Relaxed structures from a DFT study of interstitial C in BAs (F-43m)

They can include metastable forms and reference structures, such as a clean host or a free molecule. Learned potentials proposed many of the starting structures, and made any amorphous part.

A periodic cell (As27B27C, charge +2), relaxed in r2SCAN:
55
Lattice="-7.1767 0 7.1767 0 7.1767 7.1767 -7.1767 7.1767 0" pbc="T T T"
B -4.789 4.8 0.011
B -2.376 0.024 2.386
B -4.775 2.401 2.385
B -7.153 4.802 2.388
B -2.392 4.786 2.412
B -0.116 2.509 2.59
B -4.667 7.062 2.59
As -3.588 3.587 3.593
As -5.989 5.911 3.69
As -8.437 8.361 3.685
B -2.405 2.43 4.828
B -4.741 4.763 4.835
B -0.041 4.809 4.834
B -2.379 7.142 4.828
B -7.182 7.171 4.831
B -4.778 9.577 4.83
As -6.033 3.611 5.909
As -10.732 8.316 5.893
As -8.385 5.967 5.999
As -3.58 5.974 6.025
As -5.98 8.374 6.009
As -8.379 10.775 6.024
B -7.039 0.165 6.966
B -4.918 2.233 6.966
B -9.555 2.389 7.185
B -7.17 4.772 7.189
B -9.582 7.182 7.184
B -4.782 7.177 7.196
B -7.178 9.572 7.196
B -9.567 11.963 7.212
C -13.156 8.376 7.277
As -8.371 3.588 8.381
As -10.766 5.983 8.381
As -5.984 5.977 8.374
As -8.38 8.368 8.37
As -3.581 8.379 8.371
As -10.831 10.698 8.38
As -5.976 10.771 8.373
As -8.303 13.229 8.381
As -13.158 8.372 9.117
B -4.806 4.769 9.564
B -7.186 7.172 9.562
B -9.584 9.548 9.562
As -5.98 8.374 10.727
As -8.392 10.786 10.718
As -10.744 13.139 10.718
As -8.373 5.985 10.77
As -10.699 8.388 10.861
As -13.147 10.837 10.866
B -4.764 7.159 11.88
B -7.195 9.59 11.88
B -9.569 11.963 11.949
As -8.405 8.433 13.07
As -13.103 13.139 13.085
As -10.751 10.781 13.176

A periodic cell (As27B27C, charge +4), relaxed in r2SCAN:
55
Lattice="-7.1767 0 7.1767 0 7.1767 7.1767 -7.1767 7.1767 0" pbc="T T T"
B -0.275 2.086 2.088
B -7.172 4.799 2.374
B -2.379 4.775 2.408
B -4.613 7.117 2.522
As -3.59 3.589 3.602
As -5.97 5.986 3.597
As -8.436 8.306 3.64
B -4.801 0.024 4.807
B -7.164 2.394 4.793
B -2.383 2.412 4.765
B -9.567 4.796 4.781
B -4.777 4.786 4.77
B -2.332 7.11 4.802
B -7.156 7.174 4.773
As -5.965 3.601 6.002
As -8.355 5.985 5.989
As -3.577 5.972 5.994
As -10.721 8.367 5.994
As -5.964 8.368 5.988
As -8.331 10.749 5.969
B -4.601 2.554 7.127
B -2.332 4.795 7.12
B -2.471 9.596 7.137
B -11.985 4.81 7.175
B -7.159 4.79 7.169
B -9.528 7.187 7.173
B -4.776 7.169 7.157
B -0.18 7.15 7.189
B -7.151 9.568 7.157
C -14.289 8.228 8.217
As -8.451 3.638 8.31
As -10.719 5.975 8.366
As -5.964 5.984 8.383
As -8.333 8.379 8.393
As -3.61 8.378 8.386
As -5.98 10.776 8.39
As -10.623 10.856 8.376
As -8.459 13.114 8.419
As -12.526 8.649 8.627
B -4.732 4.796 9.523
B -7.151 7.174 9.56
B -2.457 7.155 9.573
B -9.511 9.583 9.573
B -4.795 9.573 9.56
As -13.03 10.708 10.704
As -8.33 5.961 10.769
As -5.977 8.383 10.79
As -8.348 10.789 10.797
As -10.795 13.162 10.819
As -10.631 8.368 10.864
B -11.928 9.533 11.949
B -14.326 11.913 11.9
As -8.442 8.436 13.141
As -10.804 10.807 13.153
As -13.179 13.178 13.185

A periodic cell (As27B27C, atomic moments summing to 1.2 μB), relaxed in r2SCAN:
55
Lattice="-7.1767 0 7.1767 0 7.1767 7.1767 -7.1767 7.1767 0" pbc="T T T"
B -2.299 2.305 0.166
B -4.867 4.876 0.164
B -2.387 4.788 2.409
B -4.809 7.189 2.404
B -7.165 9.544 2.404
As -3.59 3.585 3.584
As -5.991 5.983 3.581
As -8.37 8.36 3.581
B -2.39 2.383 4.772
B -4.793 4.785 4.772
B -7.173 7.178 4.782
As -5.996 3.581 5.947
As -8.459 5.891 5.924
As -3.587 5.989 5.946
As -10.77 8.356 5.948
As -5.912 8.441 5.907
As -8.36 10.765 5.946
B -4.796 2.38 7.139
B -7.206 4.764 7.145
B -2.388 4.786 7.138
B -9.588 7.145 7.144
B -4.775 7.204 7.131
B -7.147 9.576 7.131
As -6.004 6 8.279
As -8.353 8.347 8.28
As -10.769 10.759 8.311
As -8.372 13.156 8.341
As -8.307 3.567 8.441
As -10.785 6.046 8.441
As -3.592 8.338 8.398
As -13.162 8.368 8.35
As -6.01 10.76 8.395
B -4.825 4.806 9.459
B -7.178 7.173 9.524
B -9.544 9.528 9.46
B -4.79 9.562 9.575
B -7.176 11.969 9.552
B -9.557 14.349 9.555
As -8.348 10.722 10.642
As -10.808 13.181 10.643
As -10.743 8.349 10.665
As -5.994 8.357 10.746
As -13.179 10.784 10.664
As -8.359 5.993 10.753
B -9.768 11.758 11.633
B -11.863 9.668 11.723
B -9.579 7.195 11.935
B -4.778 7.155 11.931
B -7.197 9.573 11.929
B -14.333 11.95 11.933
C -10.811 10.715 12.043
As -8.39 8.39 13.138
As -13.138 13.137 13.138
As -10.536 10.989 13.816
B -7.176 7.175 14.324

A periodic cell (As27B27C, charge -2), relaxed in r2SCAN:
55
Lattice="-7.1767 0 7.1767 0 7.1767 7.1767 -7.1767 7.1767 0" pbc="T T T"
As -6.319 8.027 1.864
B -4.777 2.401 2.39
B -7.174 4.828 2.392
B -9.527 7.18 2.391
B -4.717 7.132 2.612
B -7.219 9.631 2.6
As -3.583 3.594 3.594
As -5.955 5.936 3.679
As -8.414 8.397 3.675
B -9.564 4.792 4.785
B -4.777 4.78 4.813
B -7.182 7.172 4.841
B -2.392 7.173 4.81
B -9.569 9.574 4.81
B -4.771 9.585 4.832
B -7.186 11.962 4.809
As -5.975 3.613 5.936
As -10.743 8.381 5.933
As -8.387 5.971 6.017
As -3.582 5.962 5.998
As -5.979 8.377 6.009
As -8.392 10.772 5.998
B -6.903 0.271 6.902
B -4.871 2.308 7.024
B -9.535 2.382 7.185
B -11.974 4.819 7.186
B -7.159 4.761 7.189
B -9.598 7.199 7.189
B -4.772 7.173 7.196
B -7.183 9.583 7.198
B -9.623 11.909 7.228
C -13.061 8.438 7.322
As -10.858 10.675 8.334
As -8.329 13.203 8.296
As -8.326 3.55 8.401
As -10.806 6.031 8.402
As -5.978 5.972 8.379
As -8.385 8.378 8.379
As -3.568 8.372 8.377
As -5.983 10.787 8.377
B -9.569 4.787 9.56
B -7.179 7.177 9.577
B -9.595 9.572 9.575
B -11.962 11.938 9.575
As -8.377 10.796 10.717
As -10.736 13.154 10.716
As -8.378 5.978 10.772
As -10.731 8.38 10.829
As -5.976 8.378 10.755
As -13.152 10.8 10.825
B -7.197 9.616 11.914
B -11.915 14.334 11.913
As -8.384 8.398 13.093
As -13.133 13.145 13.093
As -10.745 10.786 13.191

A periodic cell (As27B27C, charge -1, atomic moments summing to 0.6 μB), relaxed in r2SCAN:
55
Lattice="-7.1767 0 7.1767 0 7.1767 7.1767 -7.1767 7.1767 0" pbc="T T T"
As -6.338 8.012 1.904
B -4.773 2.403 2.387
B -7.168 4.826 2.386
B -2.391 4.788 2.401
B -9.528 7.184 2.385
B -4.698 7.127 2.601
B -7.23 9.652 2.599
As -3.585 3.592 3.601
As -5.954 5.928 3.678
As -8.425 8.398 3.678
B -9.563 4.792 4.779
B -4.771 4.777 4.827
B -7.179 7.175 4.838
B -2.384 7.17 4.822
B -9.576 9.58 4.825
B -4.771 9.584 4.83
B -7.186 11.971 4.823
As -5.993 3.609 5.927
As -10.745 8.363 5.923
As -8.384 5.972 6.008
As -3.58 5.964 6.011
As -5.977 8.377 6.009
As -8.39 10.774 6.011
B -6.938 0.244 6.889
B -4.875 2.298 7.015
B -9.539 2.391 7.19
B -11.965 4.815 7.191
B -7.164 4.766 7.191
B -9.589 7.191 7.191
B -4.774 7.176 7.197
B -7.179 9.581 7.197
B -9.62 11.913 7.232
C -13.091 8.437 7.334
As -10.858 10.672 8.339
As -8.327 13.202 8.3
As -8.339 3.566 8.408
As -10.788 6.017 8.408
As -5.978 5.973 8.378
As -8.381 8.377 8.378
As -3.569 8.374 8.374
As -5.98 10.784 8.376
B -7.179 7.175 9.574
B -9.592 9.569 9.57
B -11.963 11.939 9.57
As -5.974 8.381 10.747
As -8.382 10.802 10.706
As -10.73 13.149 10.706
As -8.373 5.982 10.778
As -10.72 8.385 10.83
As -13.147 10.81 10.827
B -7.2 9.62 11.895
B -11.911 14.331 11.895
As -8.382 8.418 13.081
As -13.114 13.149 13.084
As -10.745 10.786 13.182

A periodic cell (As27B27C, charge +1, atomic moments summing to 0.6 μB), relaxed in r2SCAN:
55
Lattice="-7.1767 0 7.1767 0 7.1767 7.1767 -7.1767 7.1767 0" pbc="T T T"
B -2.379 2.385 0.011
B -4.794 4.802 0.013
B -4.778 2.399 2.396
B -7.159 4.808 2.395
B -2.392 4.786 2.404
B -9.549 7.195 2.397
B -4.69 7.094 2.58
B -7.27 9.655 2.58
As -3.586 3.591 3.596
As -5.984 5.933 3.681
As -8.423 8.369 3.682
B -9.569 4.786 4.782
B -4.757 4.78 4.819
B -7.182 7.172 4.839
B -2.388 7.154 4.817
B -9.571 9.594 4.817
B -4.777 9.576 4.839
B -7.202 11.969 4.819
As -6.01 3.622 5.916
As -10.728 8.34 5.91
As -8.384 5.966 6.008
As -3.582 5.976 6.012
As -5.98 8.374 6.018
As -8.378 10.772 6.012
B -7.037 0.156 6.934
B -4.921 2.242 6.935
B -7.166 4.769 7.19
B -9.581 7.186 7.187
B -4.779 7.173 7.202
C -13.156 8.376 7.25
B -7.181 9.575 7.202
B -9.568 11.963 7.202
As -8.361 3.577 8.383
As -10.776 5.995 8.384
As -5.983 5.974 8.38
As -8.38 8.37 8.379
As -3.58 8.378 8.379
As -10.827 10.701 8.375
As -5.976 10.774 8.38
As -8.308 13.226 8.376
As -13.157 8.373 9.049
B -7.182 7.173 9.572
B -9.587 9.553 9.573
B -11.978 11.94 9.571
As -5.98 8.374 10.748
As -8.387 10.785 10.729
As -10.749 13.14 10.729
As -8.374 5.981 10.773
As -10.713 8.38 10.859
As -13.152 10.815 10.858
B -4.758 7.153 11.901
B -7.201 9.595 11.901
As -8.408 8.409 13.087
As -13.126 13.127 13.093
As -10.752 10.781 13.185

A periodic cell (As27B27C, charge +1, atomic moments summing to 0.6 μB), relaxed in r2SCAN:
55
Lattice="-7.1767 0 7.1767 0 7.1767 7.1767 -7.1767 7.1767 0" pbc="T T T"
B -2.392 2.381 0.018
B -4.74 4.765 0.033
B -2.383 0.016 2.381
B -0.011 2.408 2.403
B -2.47 4.757 2.367
B -4.815 7.176 2.395
As -3.657 3.578 3.577
As -6.012 5.983 3.582
As -8.384 8.392 3.592
B -2.481 2.359 4.764
B -9.565 4.783 4.786
B -4.828 4.786 4.789
B -11.894 7.22 4.77
B -7.198 7.185 4.784
B -2.482 7.219 4.827
B -4.753 9.545 4.82
C -0.796 4.803 4.882
As -6.008 3.584 5.981
As -8.379 5.982 5.979
As -3.661 5.992 5.997
As -10.774 8.373 5.984
As -6.014 8.388 5.97
As -8.642 10.691 6.057
B -4.81 2.39 7.179
B -7.193 4.785 7.186
B -2.487 4.809 7.226
B -9.576 7.172 7.182
B -4.832 7.199 7.198
B -0.013 7.158 7.157
B -7.213 9.596 7.155
As -8.384 3.596 8.379
As -10.78 5.986 8.373
As -5.999 5.971 8.382
As -13.185 8.369 8.364
As -8.388 8.364 8.384
As -3.607 8.375 8.373
As -10.788 10.755 8.374
As -6.007 10.777 8.353
As -8.386 13.148 8.352
B -4.729 4.806 9.533
B -7.187 7.134 9.62
B -9.585 9.568 9.578
B -4.833 9.558 9.554
B -7.198 11.963 9.563
As -8.593 6.027 10.725
As -12.993 10.697 10.655
As -10.79 8.372 10.755
As -5.994 8.361 10.776
As -8.38 10.761 10.758
As -10.736 13.168 10.752
B -13.731 11.997 11.932
B -7.194 9.563 11.963
As -8.384 8.366 13.151
As -10.742 10.76 13.164
As -12.965 13.262 13.228

A periodic cell (As64B64C, atomic moments summing to 1.2 μB), relaxed in r2SCAN:
129
Lattice="-9.5689 0 9.5689 0 9.5689 9.5689 -9.5689 9.5689 0" pbc="T T T"
B -2.402 2.405 0.002
B -9.559 9.561 0.002
B -4.686 4.693 0.231
B -7.272 7.278 0.231
B -2.387 0.007 2.387
B -4.773 2.369 2.442
B -0.005 2.388 2.389
B -7.183 4.781 2.443
B -9.595 7.19 2.442
B -4.778 7.185 2.448
B -2.349 4.767 2.462
B -7.194 9.613 2.461
As -3.576 3.576 3.628
As -5.98 5.981 3.628
As -8.385 8.386 3.627
As -10.766 10.765 3.598
B -7.176 2.382 4.8
B -9.579 4.787 4.799
B -4.779 4.78 4.81
B -7.183 7.183 4.81
B -2.38 7.179 4.803
B -9.582 9.578 4.812
B -4.784 9.582 4.802
B -11.953 11.949 4.814
As -5.981 3.581 5.995
As -8.381 5.981 5.996
As -3.58 5.982 5.994
As -10.782 8.369 5.988
As -5.98 8.381 5.995
As -13.162 10.749 5.989
As -8.368 10.78 5.985
As -10.751 13.162 5.987
B -7.181 4.781 7.184
B -9.582 7.179 7.184
B -4.781 7.181 7.183
B -12 9.53 7.189
B -7.179 9.581 7.183
B -14.352 11.949 7.184
B -9.526 12.005 7.188
B -11.951 14.352 7.184
As -8.271 13.261 8.34
As -8.381 3.582 8.373
As -10.78 5.979 8.374
As -5.981 5.981 8.373
As -13.266 8.265 8.354
As -8.377 8.377 8.371
As -3.582 8.38 8.374
As -15.552 10.75 8.373
As -10.764 10.767 8.359
As -5.979 10.783 8.372
As -13.153 13.152 8.372
As -10.748 15.552 8.37
B -7.182 2.383 9.564
B -9.58 4.78 9.565
B -4.781 4.782 9.563
B -11.991 7.153 9.575
B -7.18 7.18 9.562
B -2.381 7.181 9.562
B -14.377 9.541 9.574
B -9.576 9.577 9.561
B -4.781 9.582 9.563
B -11.954 11.955 9.561
B -7.158 11.997 9.565
B -9.535 14.374 9.565
As -10.785 8.372 10.744
As -5.98 8.382 10.749
As -13.157 10.745 10.744
As -8.372 10.787 10.742
As -10.743 13.158 10.743
As -10.768 3.59 10.776
As -8.381 5.98 10.75
As -17.941 10.764 10.775
As -3.59 10.771 10.772
As -15.55 13.148 10.751
As -13.148 15.551 10.751
As -10.762 17.941 10.771
As -13.079 5.967 10.888
As -15.564 8.452 10.885
As -5.981 13.109 10.858
As -8.424 15.552 10.858
B -7.182 4.779 11.938
B -9.588 7.179 11.934
B -4.782 7.18 11.938
B -7.178 9.589 11.934
B -14.351 11.943 11.934
B -11.942 14.352 11.934
B -11.964 9.565 11.958
B -9.563 11.966 11.957
As -8.394 8.392 13.099
As -10.764 10.765 13.148
As -13.139 13.136 13.1
As -17.945 13.155 13.141
As -15.55 15.547 13.119
As -13.155 17.945 13.136
As -10.753 5.987 13.169
As -13.146 8.385 13.188
As -15.544 10.778 13.168
As -5.984 10.761 13.16
As -8.382 13.147 13.186
As -10.77 15.548 13.16
B -9.584 4.781 14.327
B -7.212 7.202 14.267
B -9.568 9.568 14.34
B -4.78 9.585 14.324
B -16.749 11.947 14.325
B -11.962 11.963 14.34
B -14.328 14.319 14.268
B -11.947 16.751 14.322
As -13.121 15.516 15.44
As -15.585 17.976 15.439
As -15.53 13.123 15.451
As -17.976 15.571 15.452
As -10.751 8.38 15.558
As -13.152 10.78 15.557
As -8.378 10.751 15.555
As -10.778 13.154 15.555
B -14.533 16.564 16.444
B -16.631 14.466 16.52
B -11.954 9.577 16.749
B -14.367 11.983 16.738
B -9.576 11.956 16.746
B -11.982 14.366 16.74
B -19.116 16.733 16.738
B -16.733 19.117 16.739
C -15.575 15.519 16.881
As -10.765 10.768 17.954
As -13.184 13.184 17.953
As -17.918 17.919 17.953
As -15.383 15.72 18.671

A periodic cell (As64B64C, charge -1, atomic moments summing to 0.6 μB), relaxed in r2SCAN:
129
Lattice="-9.5689 0 9.5689 0 9.5689 9.5689 -9.5689 9.5689 0" pbc="T T T"
As -8.693 10.458 1.962
B -4.771 2.397 2.383
B -7.172 4.799 2.382
B -2.381 4.772 2.395
B -9.543 7.218 2.385
B -4.803 7.192 2.392
B -11.923 9.598 2.385
B -7.077 9.51 2.628
B -9.631 12.073 2.627
As -3.588 3.588 3.601
As -5.984 5.985 3.599
As -8.343 8.304 3.699
As -10.837 10.798 3.699
B -4.783 4.79 4.781
B -11.953 7.184 4.776
B -2.399 7.172 4.779
B -9.573 9.567 4.833
B -4.759 9.566 4.835
B -7.166 11.975 4.834
B -9.571 14.38 4.833
B -7.164 7.131 4.856
B -12.009 11.976 4.858
As -5.98 3.589 5.966
As -8.378 5.962 5.995
As -3.59 5.981 5.991
As -10.771 8.367 6.005
As -5.969 8.36 6.015
As -13.174 10.761 5.995
As -8.371 10.767 6.015
As -10.778 13.17 6.015
B -4.782 2.388 7.156
B -7.182 4.786 7.158
B -9.57 7.165 7.193
B -4.779 7.168 7.205
B -11.973 9.568 7.193
B -7.171 9.565 7.199
B -9.572 11.969 7.198
B -4.769 11.964 7.194
B -11.969 14.362 7.205
B -7.175 14.367 7.194
As -8.396 3.605 8.294
As -15.53 10.742 8.289
As -10.768 5.968 8.383
As -5.989 5.957 8.38
As -13.171 8.37 8.382
As -8.372 8.365 8.386
As -3.572 8.368 8.38
As -10.772 10.766 8.385
As -5.97 10.764 8.385
As -13.179 13.149 8.378
As -8.373 13.167 8.387
As -10.769 15.567 8.383
B -9.397 0.152 9.251
B -7.321 2.243 9.376
B -11.927 2.379 9.565
B -14.344 4.792 9.572
B -9.559 4.76 9.565
B -16.756 7.206 9.562
B -11.97 7.17 9.574
B -7.175 7.165 9.575
B -14.377 9.581 9.563
B -9.573 9.565 9.575
B -4.77 9.566 9.572
B -11.974 11.963 9.575
B -7.171 11.965 9.573
B -14.412 14.294 9.59
B -9.572 14.368 9.573
B -11.938 16.769 9.59
C -17.93 10.75 9.747
As -15.667 13.038 10.743
As -13.169 15.536 10.747
As -10.647 18.06 10.717
As -10.728 3.561 10.792
As -13.159 5.982 10.783
As -8.373 5.962 10.762
As -15.584 8.417 10.788
As -10.772 8.367 10.767
As -5.972 8.367 10.761
As -13.176 10.766 10.764
As -8.372 10.766 10.763
As -3.569 10.766 10.759
As -10.771 13.164 10.762
As -5.973 13.164 10.765
As -8.373 15.569 10.76
B -9.572 7.164 11.954
B -11.975 9.566 11.955
B -7.173 9.565 11.953
B -14.383 11.947 11.963
B -9.573 11.964 11.953
B -16.76 14.325 11.962
B -11.968 14.363 11.954
B -14.342 16.739 11.953
As -8.373 8.364 13.143
As -10.775 10.764 13.143
As -5.97 10.766 13.139
As -13.175 13.161 13.135
As -8.371 13.167 13.138
As -15.544 15.531 13.133
As -10.757 15.579 13.126
As -13.127 17.948 13.127
As -10.764 5.976 13.165
As -13.166 8.375 13.165
As -15.495 10.771 13.247
As -17.938 13.214 13.245
B -7.174 7.157 14.327
B -9.573 9.565 14.331
B -4.763 9.566 14.322
B -11.981 11.963 14.329
B -7.173 11.965 14.328
B -9.572 14.374 14.322
B -14.353 14.353 14.352
As -10.769 8.368 15.532
As -8.371 10.765 15.511
As -10.782 13.18 15.492
As -13.151 15.553 15.541
As -15.525 17.924 15.491
As -13.15 10.765 15.558
As -15.536 13.17 15.58
As -17.943 15.554 15.554
B -9.573 7.157 16.714
B -7.139 9.54 16.657
B -11.976 9.564 16.72
B -9.595 11.999 16.659
B -11.957 14.354 16.734
B -14.352 16.747 16.733
As -10.791 10.794 17.828
As -17.909 17.903 17.821
As -13.137 13.161 17.953
As -15.544 15.565 17.951

A periodic cell (As64B64C, charge +1, atomic moments summing to 0.6 μB), relaxed in r2SCAN:
129
Lattice="-9.5689 0 9.5689 0 9.5689 9.5689 -9.5689 9.5689 0" pbc="T T T"
B 0.002 0.001 0.001
B -2.388 2.39 0.012
B -2.485 4.763 2.345
B -2.387 0.014 2.39
B -9.573 7.182 2.39
B -4.808 7.181 2.392
B -7.178 9.573 2.397
As -3.649 3.575 3.579
As -6.005 5.985 3.587
As -8.38 8.38 3.587
As -10.768 10.781 3.602
B -2.487 2.341 4.77
B -9.572 4.786 4.786
B -4.822 4.786 4.787
C -0.789 4.785 4.817
B -11.952 7.184 4.784
B -7.192 7.184 4.788
B -2.488 7.23 4.809
B -9.571 9.579 4.785
B -4.788 9.571 4.799
As -6.004 3.586 5.987
As -8.381 5.983 5.984
As -3.651 5.994 5.997
As -10.762 8.38 5.983
As -6.002 8.384 5.984
As -13.2 10.739 5.989
As -8.372 10.783 5.965
As -11.013 13.095 6.05
B -9.576 12.002 7.141
B -9.572 2.39 7.183
B -4.81 2.39 7.183
B -11.951 4.784 7.184
B -7.191 4.788 7.184
B -2.491 4.801 7.235
B -14.331 7.183 7.183
B -9.571 7.181 7.182
B -4.822 7.193 7.193
B -11.964 9.572 7.175
B -7.188 9.586 7.182
B -2.387 9.561 7.182
As -8.379 3.587 8.38
As -10.761 5.982 8.381
As -6.001 5.984 8.384
As -13.146 8.379 8.383
As -8.378 8.378 8.376
As -3.596 8.375 8.373
As -15.561 10.76 8.381
As -10.771 10.777 8.365
As -5.979 10.769 8.373
As -13.202 13.152 8.405
As -8.372 13.179 8.358
As -10.768 15.54 8.359
B -7.177 2.397 9.574
B -9.571 4.784 9.579
B -4.787 4.798 9.571
B -11.962 7.172 9.577
B -7.188 7.184 9.582
B -2.387 7.183 9.558
B -14.354 9.57 9.572
B -9.571 9.568 9.574
B -4.788 9.571 9.571
B -11.965 11.967 9.57
B -7.189 11.961 9.556
B -4.787 14.343 9.571
B -9.571 14.358 9.562
B -7.178 16.744 9.568
As -13.198 5.987 10.742
As -15.508 13.153 10.739
As -10.768 3.599 10.779
As -8.367 5.965 10.78
As -15.561 8.378 10.762
As -10.768 8.357 10.786
As -5.979 8.373 10.768
As -17.943 10.768 10.769
As -13.147 10.758 10.763
As -8.377 10.764 10.763
As -3.596 10.769 10.767
As -10.761 13.158 10.761
As -6.001 13.158 10.757
As -13.142 15.553 10.757
As -8.38 15.554 10.762
As -10.765 17.947 10.763
B -4.821 11.95 11.949
B -16.649 14.368 11.911
B -9.568 7.129 12.012
B -11.963 9.566 11.971
B -7.187 9.559 11.959
B -19.132 11.982 11.979
B -14.331 11.959 11.96
B -9.57 11.959 11.959
B -11.951 14.357 11.957
B -7.191 14.354 11.957
B -14.323 16.761 11.95
As -11.01 6.033 13.112
As -17.729 13.08 13.066
As -15.493 15.562 13.148
As -13.201 8.4 13.155
As -8.367 8.361 13.176
As -15.512 10.741 13.153
As -10.761 10.761 13.159
As -6 10.757 13.158
As -13.137 13.155 13.155
As -8.38 13.157 13.157
As -10.761 15.552 13.157
As -13.143 17.953 13.158
B -4.785 9.572 14.344
B -18.497 14.372 14.335
B -16.646 16.801 14.342
B -9.57 9.563 14.357
B -16.656 11.921 14.367
B -11.951 11.957 14.357
B -7.191 11.957 14.354
B -14.319 14.356 14.354
As -10.769 8.363 15.541
As -13.144 10.759 15.553
As -8.379 10.762 15.555
As -15.495 13.151 15.559
As -10.761 13.156 15.554
As -17.725 15.643 15.626
As -13.136 15.555 15.555
As -15.506 17.972 15.557
B -7.177 9.567 16.744
B -19.131 16.728 16.724
B -14.325 11.952 16.759
B -16.655 14.343 16.789
As -10.765 10.763 17.948
As -17.943 17.939 17.939
As -13.144 13.158 17.953
As -15.511 15.557 17.969

A periodic cell (As27B27C, atomic moments summing to 1.2 μB), relaxed in r2SCAN:
55
Lattice="-7.1767 0 7.1767 0 7.1767 7.1767 -7.1767 7.1767 0" pbc="T T T"
B -4.771 2.383 2.389
B -7.145 4.775 2.369
B -9.531 7.177 2.394
As -3.625 3.599 3.549
As -5.968 5.994 3.565
As -8.358 8.394 3.603
B -2.571 2.302 4.699
B -7.16 2.391 4.78
B -9.525 4.796 4.776
B -4.794 4.795 4.784
B -7.15 7.193 4.789
As -5.873 8.342 5.936
C -7.268 10.823 5.934
As -5.982 3.593 5.979
As -8.347 5.997 5.976
As -3.608 6.015 5.971
As -10.834 8.318 5.97
As -9.037 10.54 6.189
B -6.867 9.773 6.978
B -9.525 2.387 7.183
B -4.805 2.392 7.191
B -11.838 4.824 7.202
B -7.162 4.798 7.186
B -9.526 7.221 7.161
B -4.766 7.183 7.194
B -2.557 4.86 7.276
As -8.316 8.47 8.289
As -8.343 3.589 8.38
As -10.667 6.01 8.389
As -5.977 5.998 8.38
As -13.153 8.358 8.384
As -3.555 8.374 8.372
As -10.836 10.781 8.442
As -5.854 10.809 8.387
As -8.358 13.137 8.35
B -9.53 9.59 9.544
B -9.52 4.776 9.605
B -4.783 4.812 9.588
B -11.914 7.179 9.566
B -7.183 7.177 9.581
B -14.324 9.583 9.591
As -10.679 8.355 10.735
As -13.056 10.744 10.738
As -8.341 10.77 10.748
As -8.301 5.897 10.847
As -5.976 8.368 10.751
As -10.739 13.167 10.762
B -4.784 7.172 11.947
B -11.855 9.542 11.926
B -9.518 7.152 11.97
B -14.102 11.868 12.063
As -10.701 10.766 13.146
As -8.336 8.36 13.156
As -13.042 13.177 13.174
B -14.32 14.327 14.343

A periodic cell (As27B27C, charge +1, net moment 1 μB), relaxed in HSE06:
55
Lattice="-7.1767 0 7.1767 0 7.1767 7.1767 -7.1767 7.1767 0" pbc="T T T"
B -2.391 2.381 0.016
B -4.738 4.766 0.032
B -2.382 0.016 2.378
B -0.013 2.412 2.406
B -2.473 4.759 2.367
B -4.815 7.177 2.395
As -3.657 3.578 3.577
As -6.014 5.987 3.581
As -8.386 8.392 3.593
B -2.481 2.36 4.769
B -9.56 4.785 4.788
B -4.832 4.787 4.788
B -11.89 7.22 4.771
B -7.198 7.188 4.787
B -2.484 7.216 4.817
B -4.751 9.549 4.814
C -0.796 4.801 4.875
As -6.01 3.585 5.981
As -8.38 5.986 5.982
As -3.659 5.991 5.993
As -10.776 8.375 5.987
As -6.01 8.39 5.971
As -8.633 10.696 6.053
B -4.813 2.392 7.181
B -7.196 4.784 7.187
B -2.489 4.804 7.226
B -9.579 7.173 7.185
B -4.833 7.195 7.198
B -0.008 7.159 7.154
B -7.211 9.595 7.158
As -8.385 13.147 8.348
As -8.389 3.596 8.38
As -10.781 5.984 8.374
As -6 5.968 8.384
As -13.189 8.372 8.368
As -8.388 8.363 8.385
As -3.608 8.376 8.37
As -10.789 10.755 8.376
As -6.007 10.779 8.353
B -11.905 11.98 9.535
B -7.186 7.132 9.62
B -9.585 9.567 9.579
B -4.832 9.557 9.556
B -7.198 11.963 9.563
As -8.595 6.022 10.725
As -12.993 10.701 10.659
As -10.794 8.375 10.758
As -5.995 8.36 10.779
As -8.38 10.76 10.758
As -10.731 13.167 10.752
B -13.73 11.994 11.932
B -7.196 9.561 11.965
As -8.389 8.36 13.146
As -10.739 10.76 13.161
As -12.961 13.259 13.22

A periodic cell (As27B27C, net moment 2 μB), relaxed in HSE06:
55
Lattice="-7.1767 0 7.1767 0 7.1767 7.1767 -7.1767 7.1767 0" pbc="T T T"
B -2.299 2.304 0.175
B -4.871 4.875 0.174
B -2.388 4.788 2.413
B -4.808 7.187 2.402
B -7.165 9.544 2.402
As -3.591 3.584 3.585
As -5.992 5.985 3.581
As -8.368 8.358 3.581
B -2.389 2.382 4.771
B -4.793 4.786 4.772
B -7.17 7.181 4.786
As -5.998 3.583 5.943
As -8.459 5.896 5.916
As -3.586 5.991 5.943
As -10.77 8.355 5.944
As -5.905 8.444 5.908
As -8.36 10.764 5.942
B -4.795 2.382 7.135
B -7.21 4.765 7.139
B -2.386 4.787 7.135
B -9.587 7.145 7.142
B -4.775 7.2 7.134
B -7.148 9.576 7.131
As -6.007 5.994 8.279
As -8.355 8.348 8.279
As -13.159 8.369 8.345
As -10.767 10.761 8.306
As -8.371 13.156 8.338
As -8.308 3.573 8.439
As -10.78 6.044 8.438
As -3.592 8.332 8.402
As -6.018 10.757 8.403
B -4.821 4.807 9.459
B -7.179 7.173 9.522
B -9.545 9.53 9.46
B -4.79 9.559 9.578
B -7.18 11.973 9.556
B -9.555 14.346 9.558
As -8.35 10.722 10.642
As -10.806 13.179 10.644
As -10.743 8.351 10.662
As -5.999 8.355 10.745
As -13.176 10.785 10.659
As -8.356 5.993 10.752
B -9.767 11.76 11.635
B -11.859 9.672 11.723
B -9.579 7.196 11.933
B -4.779 7.155 11.93
B -7.2 9.573 11.931
B -14.329 11.949 11.934
C -10.809 10.719 12.053
As -8.394 8.391 13.139
As -13.135 13.136 13.138
As -10.544 10.981 13.824
B -7.175 7.175 14.322
